Relaxed structures: Al4GeO8

In Al4GeO8, one Al atom in 8 (6-fold site) was replaced by Mg or Co. All runs used one cell of 26 atoms, in which the atoms and the lattice relaxed.

Mg substituting for Al (6-fold site) in Al4GeO8 (C2/m), 1 in 8, spin-polarized, relaxed in PBEsol (VASP):
26
Lattice="0.0003 -5.9121 0.0024 5.9067 -1.4783 0.0029 0.6827 1.4749 7.5933" pbc="T T T"
Ge 0.003 -2.962 0.013
Ge 5.892 -1.473 0.025
O 4.794 -5.903 0.639
O 4.785 -2.965 0.589
O 0.859 -2.95 1.648
O 0.791 -0.009 1.675
Al 3.949 -5.899 2.209
Al 3.971 -2.972 2.178
O 2.998 -4.426 2.329
O 3.04 -1.489 2.356
Al 1.162 -4.44 2.784
Al 1.183 -1.474 2.792
O 5.24 -3.051 3.436
O 5.225 -5.822 3.451
O 1.453 0.011 4.03
O 1.393 -2.97 4.093
Al 5.409 -4.434 4.783
Mg 5.39 -1.482 4.807
O 3.565 -4.435 5.248
O 3.475 -1.481 5.308
Al 2.603 -2.964 5.436
Al 2.596 0.003 5.403
O 5.802 -5.82 5.969
O 5.828 -3.051 5.959
O 1.818 -2.982 7.042
O 1.759 0.018 6.982

Co substituting for Al (6-fold site) in Al4GeO8 (C2/m), 1 in 8, relaxed in PBEsol (VASP):
26
Lattice="0.0015 -5.8576 0.0005 5.833 -1.4659 -0.0065 0.6623 1.4636 7.552" pbc="T T T"
O 4.692 -5.862 0.551
O 4.69 -2.927 0.562
O 0.758 -2.932 1.678
O 0.759 0 1.683
Al 3.915 -5.862 2.143
Al 3.905 -2.927 2.15
O 2.973 -4.399 2.336
O 2.969 -1.461 2.338
Al 1.146 -4.392 2.763
Al 1.142 -1.469 2.761
O 5.147 -5.838 3.469
O 5.143 -2.95 3.469
O 1.373 -2.927 4.069
O 1.359 -0.006 4.088
Co 5.378 -1.465 4.729
Al 5.345 -4.394 4.786
O 3.523 -4.398 5.213
O 3.536 -1.462 5.241
Al 2.596 -2.927 5.399
Al 2.593 -0.004 5.424
O 5.726 -5.854 5.86
O 5.727 -2.933 5.86
O 1.782 -2.927 6.98
O 1.797 -0.003 7.006
Ge 6.486 -2.924 7.544
Ge 6.491 -0.01 7.543
